Cs3Fe2F7 (I4/mmm)

The starting structure is that of K3Ag2F7 (Ccce), with Ag replaced by Fe, and K replaced by Cs.

Method
VASP relaxed the atoms and the lattice in PBE+U, with PBE PAW potentials (F, Fe_pv, Cs_sv), a 520 eV cutoff, Gaussian smearing of 0.05 eV, U = 5.3 eV on Fe d and 4×4×4 k-points along the computed cell's own vectors. r2SCAN was run once at that geometry, with no U, from the same starting spins. The spins are collinear and spin–orbit coupling is left out, so no moment has an orbital part. An atom's moment is the part within a sphere round it, so the atoms' moments needn't add up to the cell's. In a test, such moments on V to Ni lay typically 0.2 to 0.4 μB from measured ordered moments. In a test, a search of spin orders like the one below ended with antiparallel spins for three in four known antiferromagnets, and with parallel ones for seven in eight ferromagnets.

Computing times, on virtual CPUs of a shared server
Method | k-points | Work | Runs | Total CPU time
PBE+U (VASP) | 4×4×4 | 1 cell of 24 atoms, relaxed | 6 | 12 h
r2SCAN (VASP) | 4×4×4 | 1 cell of 24 atoms, fixed geometry | 1 | 7.2 h
A total includes any relaxation, mostly from another method's geometry, and further runs for band edges, spin states, other properties or references, whose cells and meshes can differ.

The PBE+U formation energy is against the pure elements, each relaxed by the same method but with no U on Fe. It includes the fitted corrections of Wang et al. (2021) that the Materials Project uses: −0.462 eV for each F and −2.256 eV for each Fe. In a test on known compounds, such values lay typically 0.05 eV per atom from measured enthalpies, and over 0.18 in one case of ten. It doesn't show whether the crystal is stable against other compounds.

Structure
The crystal is tetragonal (I4/mmm). Its 24-atom cell in fractional coordinates:
a, b, c = 11.964, 11.964, 6.234 Å; α, β, γ = 90°, 90°, 149.8°
F 0.5 0.5 0.5
F 0 0 0
F 0.3211 0.6789 0.5
F 0.6789 0.3211 0.5
F 0.1789 0.8211 0
F 0.8211 0.1789 0
F 0.1579 0.3421 0.25
F 0.8421 0.6579 0.25
F 0.6579 0.8421 0.75
F 0.3421 0.1579 0.75
F 0.3421 0.1579 0.25
F 0.6579 0.8421 0.25
F 0.8421 0.6579 0.75
F 0.1579 0.3421 0.75
Fe 0.4088 0.5912 0.5
Fe 0.5912 0.4088 0.5
Fe 0.0912 0.9088 0
Fe 0.9088 0.0912 0
Cs 0.8166 0.1834 0.5
Cs 0.1834 0.8166 0.5
Cs 0.6834 0.3166 0
Cs 0.3166 0.6834 0
Cs 0 0 0.5
Cs 0.5 0.5 0

Spin moments in μB, in the same order of atoms:
PBE+U: 0.00 0.00 0.03 −0.03 0.03 −0.03 0.00 0.00 0.00 0.00 0.00 0.00 0.00 0.00 3.77 −3.77 3.77 −3.77 0.00 0.00 0.00 0.00 0.00 0.00
r2SCAN: 0.00 0.00 0.05 −0.05 0.05 −0.05 0.00 0.00 0.00 0.00 0.00 0.00 0.00 0.00 3.68 −3.68 3.68 −3.68 0.00 0.00 0.00 0.00 0.00 0.00

Results
Property | Method and value
Net spin moment of the 24-atom cell | PBE+U gives 0.00 μB, r2SCAN gives 0.00 μB
Formation energy | PBE+U gives −2.802 eV/atom
Volume | PBE+U gives 18.70 Å³ per atom

In PBE+U the state given has antiparallel spins that cancel, and a gap at the computed k-points. Its spins started with sizes of 5 μB on Fe. The crystal was first relaxed from a start with parallel spins, and two other patterns of signs were then tried at that geometry. The lower lay 14 meV per atom of Fe below the first state, so it was relaxed in its turn and is the one given. The first had parallel spins, with a net moment of 16.00 μB for this cell. An order that wasn't tried may lie lower. The relaxation kept the symmetry of the atoms and their starting spins. Any distortions of under 0.02 Å were then averaged out. The crystal started in the space group Ccce and ended in I4/mmm. That change may belong to this one state at 0 K, and need not be seen in a sample.